Relaxed structures: Mo2GaC

In Mo2GaC, one Mo atom in 16 was replaced by V, Nb or W. All runs used one cell of 32 atoms, in which the atoms and the lattice relaxed.

Mo2GaC (P63/mmc), relaxed in r2SCAN+SOC:
{"group": "P6_3/mmc", "cell": {"a": 3.059, "c": 13.073}, "sites": [["C", "2a", 0, 0, 0], ["Ga", "2d", "1/3", "2/3", 0.75], ["Mo", "4f", "1/3", "2/3", 0.089]]}

Mo2GaC (P63/mmc), relaxed in HSE06:
{"group": "P6_3/mmc", "cell": {"a": 3.04, "c": 13.063}, "sites": [["C", "2a", 0, 0, 0], ["Ga", "2d", "1/3", "2/3", 0.75], ["Mo", "4f", "1/3", "2/3", 0.0879]]}

V substituting for Mo in Mo2GaC (P63/mmc), 1 in 16, relaxed in r2SCAN:
{"group": "P3m1", "cell": {"a": 6.099, "c": 13.055}, "sites": [["C", "1b", "1/3", "2/3", 0.5008], ["C", "1b", "1/3", "2/3", 0.9997], ["C", "3d", 0.3247, 0.1623, 0.5024], ["C", "3d", 0.3333, 0.1666, 0.9995], ["Ga", "1a", 0, 0, 0.2503], ["Ga", "1c", "2/3", "1/3", 0.7496], ["Ga", "3d", 0.1638, 0.3276, 0.7483], ["Ga", "3d", 0.5017, 0.0035, 0.2506], ["Mo", "1a", 0, 0, 0.91], ["Mo", "1c", "2/3", "1/3", 0.0885], ["Mo", "1c", "2/3", "1/3", 0.4148], ["Mo", "3d", 0.0005, 0.5003, 0.9099], ["Mo", "3d", 0.1666, 0.3333, 0.4111], ["Mo", "3d", 0.1667, 0.3335, 0.0894], ["Mo", "3d", 0.5007, 0.0013, 0.5896], ["V", "1a", 0, 0, 0.5844]]}

V substituting for Mo in Mo2GaC (P63/mmc), 1 in 16, relaxed in PBEsol:
{"group": "P3m1", "cell": {"a": 6.051, "c": 13.037}, "sites": [["C", "1b", "1/3", "2/3", 0.5006], ["C", "1b", "1/3", "2/3", 0.9996], ["C", "3d", 0.3257, 0.1628, 0.5023], ["C", "3d", 0.3334, 0.1667, 0.9995], ["Ga", "1a", 0, 0, 0.2503], ["Ga", "1c", "2/3", "1/3", 0.7495], ["Ga", "3d", 0.1638, 0.3276, 0.7483], ["Ga", "3d", 0.5014, 0.0028, 0.2506], ["Mo", "1a", 0, 0, 0.91], ["Mo", "1c", "2/3", "1/3", 0.0887], ["Mo", "1c", "2/3", "1/3", 0.4146], ["Mo", "3d", 0.0004, 0.5002, 0.9099], ["Mo", "3d", 0.1665, 0.3329, 0.4113], ["Mo", "3d", 0.1667, 0.3334, 0.0893], ["Mo", "3d", 0.5005, 0.0009, 0.5895], ["V", "1a", 0, 0, 0.5845]]}

V substituting for Mo in Mo2GaC (P63/mmc), 1 in 16, relaxed in r2SCAN+SOC:
{"group": "P3m1", "cell": {"a": 6.1, "c": 13.051}, "sites": [["C", "1b", "1/3", "2/3", 0.5008], ["C", "1b", "1/3", "2/3", 0.9997], ["C", "3d", 0.3247, 0.1623, 0.5024], ["C", "3d", 0.3333, 0.1666, 0.9994], ["Ga", "1a", 0, 0, 0.2503], ["Ga", "1c", "2/3", "1/3", 0.7496], ["Ga", "3d", 0.1638, 0.3276, 0.7483], ["Ga", "3d", 0.5018, 0.0036, 0.2506], ["Mo", "1a", 0, 0, 0.91], ["Mo", "1c", "2/3", "1/3", 0.0885], ["Mo", "1c", "2/3", "1/3", 0.4148], ["Mo", "3d", 0.0006, 0.5003, 0.9099], ["Mo", "3d", 0.1666, 0.3333, 0.4111], ["Mo", "3d", 0.1667, 0.3335, 0.0894], ["Mo", "3d", 0.5006, 0.0013, 0.5896], ["V", "1a", 0, 0, 0.5844]]}

V substituting for Mo in Mo2GaC (P63/mmc), 1 in 16, relaxed in HSE06:
{"group": "P3m1", "cell": {"a": 6.063, "c": 13.04}, "sites": [["C", "1b", "1/3", "2/3", 0.5008], ["C", "1b", "1/3", "2/3", 0.9997], ["C", "3d", 0.3234, 0.1617, 0.5025], ["C", "3d", 0.3331, 0.1666, 0.9994], ["Ga", "1a", 0, 0, 0.2501], ["Ga", "1c", "2/3", "1/3", 0.7496], ["Ga", "3d", 0.1649, 0.3298, 0.7484], ["Ga", "3d", 0.5016, 0.0033, 0.2506], ["Mo", "1a", 0, 0, 0.9103], ["Mo", "1c", "2/3", "1/3", 0.0876], ["Mo", "1c", "2/3", "1/3", 0.4158], ["Mo", "3d", 0.0005, 0.5002, 0.9111], ["Mo", "3d", 0.1666, 0.3332, 0.4119], ["Mo", "3d", 0.1667, 0.3333, 0.0882], ["Mo", "3d", 0.5007, 0.0014, 0.5886], ["V", "1a", 0, 0, 0.5836]]}

Nb substituting for Mo in Mo2GaC (P63/mmc), 1 in 16, relaxed in r2SCAN:
{"group": "P3m1", "cell": {"a": 6.134, "c": 13.065}, "sites": [["C", "1b", "1/3", "2/3", 0.0025], ["C", "1b", "1/3", "2/3", 0.4982], ["C", "3d", 0.3301, 0.1651, 0.9997], ["C", "3d", 0.3323, 0.1662, 0.4986], ["Ga", "1a", 0, 0, 0.2497], ["Ga", "1c", "2/3", "1/3", 0.7503], ["Ga", "3d", 0.1731, 0.3462, 0.7519], ["Ga", "3d", 0.5017, 0.0034, 0.2495], ["Mo", "1a", 0, 0, 0.9072], ["Mo", "1c", "2/3", "1/3", 0.0877], ["Mo", "1c", "2/3", "1/3", 0.4124], ["Mo", "3d", 0.0012, 0.5006, 0.5877], ["Mo", "3d", 0.0014, 0.5007, 0.9133], ["Mo", "3d", 0.1653, 0.3305, 0.0896], ["Mo", "3d", 0.1664, 0.3329, 0.4092], ["Nb", "1a", 0, 0, 0.5934]]}

Nb substituting for Mo in Mo2GaC (P63/mmc), 1 in 16, relaxed in PBEsol:
{"group": "P3m1", "cell": {"a": 6.085, "c": 13.051}, "sites": [["C", "1b", "1/3", "2/3", 0.002], ["C", "1b", "1/3", "2/3", 0.4984], ["C", "3d", 0.3306, 0.1653, 0.9998], ["C", "3d", 0.333, 0.1665, 0.4986], ["Ga", "1a", 0, 0, 0.2498], ["Ga", "1c", "2/3", "1/3", 0.7503], ["Ga", "3d", 0.1723, 0.3445, 0.7518], ["Ga", "3d", 0.5009, 0.0018, 0.2495], ["Mo", "1a", 0, 0, 0.908], ["Mo", "1c", "2/3", "1/3", 0.088], ["Mo", "1c", "2/3", "1/3", 0.4117], ["Mo", "3d", 0.0009, 0.5005, 0.913], ["Mo", "3d", 0.001, 0.5005, 0.5878], ["Mo", "3d", 0.1655, 0.3311, 0.0894], ["Mo", "3d", 0.1664, 0.3329, 0.4096], ["Nb", "1a", 0, 0, 0.5929]]}

Nb substituting for Mo in Mo2GaC (P63/mmc), 1 in 16, relaxed in r2SCAN+SOC:
{"group": "P3m1", "cell": {"a": 6.135, "c": 13.063}, "sites": [["C", "1b", "1/3", "2/3", 0.0025], ["C", "1b", "1/3", "2/3", 0.4982], ["C", "3d", 0.3301, 0.1651, 0.9997], ["C", "3d", 0.3324, 0.1662, 0.4986], ["Ga", "1a", 0, 0, 0.2498], ["Ga", "1c", "2/3", "1/3", 0.7503], ["Ga", "3d", 0.1731, 0.3462, 0.7519], ["Ga", "3d", 0.5016, 0.0033, 0.2495], ["Mo", "1a", 0, 0, 0.9073], ["Mo", "1c", "2/3", "1/3", 0.0877], ["Mo", "1c", "2/3", "1/3", 0.4123], ["Mo", "3d", 0.0013, 0.5006, 0.5877], ["Mo", "3d", 0.0013, 0.5007, 0.9133], ["Mo", "3d", 0.1653, 0.3306, 0.0896], ["Mo", "3d", 0.1664, 0.3329, 0.4093], ["Nb", "1a", 0, 0, 0.5933]]}

Nb substituting for Mo in Mo2GaC (P63/mmc), 1 in 16, relaxed in HSE06:
{"group": "P3m1", "cell": {"a": 6.095, "c": 13.066}, "sites": [["C", "1b", "1/3", "2/3", 0.0025], ["C", "1b", "1/3", "2/3", 0.4979], ["C", "3d", 0.3308, 0.1654, 0.9998], ["C", "3d", 0.333, 0.1665, 0.4986], ["Ga", "1a", 0, 0, 0.2497], ["Ga", "1c", "2/3", "1/3", 0.7503], ["Ga", "3d", 0.1724, 0.3449, 0.752], ["Ga", "3d", 0.5013, 0.0026, 0.2495], ["Mo", "1a", 0, 0, 0.9088], ["Mo", "1c", "2/3", "1/3", 0.0871], ["Mo", "1c", "2/3", "1/3", 0.4133], ["Mo", "3d", 0.0015, 0.5007, 0.5867], ["Mo", "3d", 0.0016, 0.5008, 0.9141], ["Mo", "3d", 0.1653, 0.3307, 0.0886], ["Mo", "3d", 0.1662, 0.3324, 0.4102], ["Nb", "1a", 0, 0, 0.5921]]}

W substituting for Mo in Mo2GaC (P63/mmc), 1 in 16, relaxed in r2SCAN:
{"group": "P3m1", "cell": {"a": 6.117, "c": 13.073}, "sites": [["C", "1b", "1/3", "2/3", 0.0004], ["C", "1b", "1/3", "2/3", 0.4989], ["C", "3d", 0.3316, 0.1658, 0.5004], ["C", "3d", 0.333, 0.1665, 0.9998], ["Ga", "1a", 0, 0, 0.2498], ["Ga", "1c", "2/3", "1/3", 0.7502], ["Ga", "3d", 0.1667, 0.3334, 0.7502], ["Ga", "3d", 0.5014, 0.0029, 0.25], ["Mo", "1a", 0, 0, 0.9109], ["Mo", "1c", "2/3", "1/3", 0.0881], ["Mo", "1c", "2/3", "1/3", 0.4134], ["Mo", "3d", 0.0008, 0.5004, 0.911], ["Mo", "3d", 0.0029, 0.5014, 0.5892], ["Mo", "3d", 0.1664, 0.3328, 0.0891], ["Mo", "3d", 0.167, 0.334, 0.4101], ["W", "1a", 0, 0, 0.5885]]}

W substituting for Mo in Mo2GaC (P63/mmc), 1 in 16, relaxed in PBEsol:
{"group": "P3m1", "cell": {"a": 6.069, "c": 13.059}, "sites": [["C", "1b", "1/3", "2/3", 0.0002], ["C", "1b", "1/3", "2/3", 0.4992], ["C", "3d", 0.3322, 0.1661, 0.5002], ["C", "3d", 0.3331, 0.1666, 0.9999], ["Ga", "1a", 0, 0, 0.2498], ["Ga", "1c", "2/3", "1/3", 0.7502], ["Ga", "3d", 0.1668, 0.3336, 0.7503], ["Ga", "3d", 0.5008, 0.0017, 0.25], ["Mo", "1a", 0, 0, 0.911], ["Mo", "1c", "2/3", "1/3", 0.0884], ["Mo", "1c", "2/3", "1/3", 0.4128], ["Mo", "3d", 0.0005, 0.5002, 0.9111], ["Mo", "3d", 0.0022, 0.5011, 0.5891], ["Mo", "3d", 0.1665, 0.333, 0.089], ["Mo", "3d", 0.1669, 0.3339, 0.4104], ["W", "1a", 0, 0, 0.5887]]}

W substituting for Mo in Mo2GaC (P63/mmc), 1 in 16, relaxed in r2SCAN+SOC:
{"group": "P3m1", "cell": {"a": 6.119, "c": 13.068}, "sites": [["C", "1b", "1/3", "2/3", 0.0003], ["C", "1b", "1/3", "2/3", 0.4989], ["C", "3d", 0.3315, 0.1658, 0.5005], ["C", "3d", 0.333, 0.1665, 0.9998], ["Ga", "1a", 0, 0, 0.2498], ["Ga", "1c", "2/3", "1/3", 0.7502], ["Ga", "3d", 0.1666, 0.3332, 0.7502], ["Ga", "3d", 0.5014, 0.0029, 0.25], ["Mo", "1a", 0, 0, 0.9109], ["Mo", "1c", "2/3", "1/3", 0.0881], ["Mo", "1c", "2/3", "1/3", 0.4135], ["Mo", "3d", 0.0007, 0.5003, 0.911], ["Mo", "3d", 0.0028, 0.5014, 0.5892], ["Mo", "3d", 0.1665, 0.333, 0.0891], ["Mo", "3d", 0.167, 0.3339, 0.4101], ["W", "1a", 0, 0, 0.5885]]}

W substituting for Mo in Mo2GaC (P63/mmc), 1 in 16, relaxed in HSE06:
{"group": "P3m1", "cell": {"a": 6.084, "c": 13.059}, "sites": [["C", "1b", "1/3", "2/3", 0.0006], ["C", "1b", "1/3", "2/3", 0.4988], ["C", "3d", 0.3322, 0.1661, 0.5002], ["C", "3d", 0.333, 0.1665, 0.9998], ["Ga", "1a", 0, 0, 0.2498], ["Ga", "1c", "2/3", "1/3", 0.7502], ["Ga", "3d", 0.1672, 0.3344, 0.7503], ["Ga", "3d", 0.5012, 0.0023, 0.25], ["Mo", "1a", 0, 0, 0.9118], ["Mo", "1c", "2/3", "1/3", 0.0871], ["Mo", "1c", "2/3", "1/3", 0.4142], ["Mo", "3d", 0.001, 0.5005, 0.9122], ["Mo", "3d", 0.0028, 0.5014, 0.5879], ["Mo", "3d", 0.1663, 0.3326, 0.0881], ["Mo", "3d", 0.1669, 0.3337, 0.4112], ["W", "1a", 0, 0, 0.588]]}
